Relaxed structures: SnSiO4

Hydrostatic pressure was applied to SnSiO4. The atoms and the lattice relaxed at each pressure.

SnSiO4 (C2), unstable to distortion according to a learned potential, relaxed in r2SCAN (VASP):
{"group": "C2", "cell": {"a": 5.231, "b": 9.325, "c": 8.786, "beta": 90.5}, "sites": [["O", "2a", 0, 0.6492, 0], ["O", "2b", 0, 0.3593, 0.5], ["O", "4c", 0.1163, 0.3033, 0.2136], ["O", "4c", 0.1767, 0.7093, 0.3375], ["O", "4c", 0.2443, 0.9823, 0.2718], ["Si", "4c", 0.1141, 0.3375, 0.669], ["Sn", "4c", 0.1114, 0.6633, 0.7941]]}

SnSiO4 (C2), at 2 GPa, relaxed in PBEsol (GPAW):
{"group": "C2", "cell": {"a": 5.013, "b": 9.145, "c": 8.51, "beta": 90.72}, "sites": [["O", "2a", 0, 0.6258, 0], ["O", "2b", 0, 0.3681, 0.5], ["O", "4c", 0.0865, 0.312, 0.1964], ["O", "4c", 0.1531, 0.703, 0.3478], ["O", "4c", 0.188, 0.9845, 0.2732], ["Si", "4c", 0.1416, 0.3407, 0.6699], ["Sn", "4c", 0.14, 0.6629, 0.7968]]}

SnSiO4 (C2), at 2 GPa, relaxed in r2SCAN (VASP):
{"group": "C2", "cell": {"a": 5.031, "b": 9.159, "c": 8.438, "beta": 92.07}, "sites": [["O", "2a", 0, 0.6398, 0], ["O", "2b", 0, 0.3712, 0.5], ["O", "4c", 0.0791, 0.3076, 0.2001], ["O", "4c", 0.1535, 0.7044, 0.3501], ["O", "4c", 0.1893, 0.9812, 0.2686], ["Si", "4c", 0.1436, 0.3396, 0.6695], ["Sn", "4c", 0.1435, 0.6618, 0.7957]]}

SnSiO4 (C2), at 4 GPa, relaxed in PBEsol (GPAW):
{"group": "C2", "cell": {"a": 4.851, "b": 9.075, "c": 8.238, "beta": 93.07}, "sites": [["O", "2a", 0, 0.6198, 0], ["O", "2b", 0, 0.3836, 0.5], ["O", "4c", 0.0618, 0.3133, 0.188], ["O", "4c", 0.1431, 0.7002, 0.356], ["O", "4c", 0.1493, 0.982, 0.2637], ["Si", "4c", 0.1602, 0.3426, 0.6717], ["Sn", "4c", 0.1621, 0.6601, 0.7998]]}

SnSiO4 (C2), at 4 GPa, relaxed in LDA (VASP):
{"group": "C2", "cell": {"a": 4.811, "b": 8.995, "c": 8.046, "beta": 94.69}, "sites": [["O", "2a", 0, 0.6214, 0], ["O", "2b", 0, 0.3886, 0.5], ["O", "4c", 0.0458, 0.3123, 0.1851], ["O", "4c", 0.135, 0.98, 0.2579], ["O", "4c", 0.1396, 0.7002, 0.3601], ["Si", "4c", 0.169, 0.3428, 0.6727], ["Sn", "4c", 0.1729, 0.6597, 0.8014]]}

SnSiO4 (C2), at 4 GPa, relaxed in r2SCAN (VASP):
{"group": "C2", "cell": {"a": 4.906, "b": 9.081, "c": 8.148, "beta": 94.74}, "sites": [["O", "2a", 0, 0.6372, 0], ["O", "2b", 0, 0.3873, 0.5], ["O", "4c", 0.0585, 0.3086, 0.1927], ["O", "4c", 0.1486, 0.7013, 0.3584], ["O", "4c", 0.1542, 0.9779, 0.2564], ["Si", "4c", 0.1592, 0.341, 0.6723], ["Sn", "4c", 0.1623, 0.6589, 0.798]]}
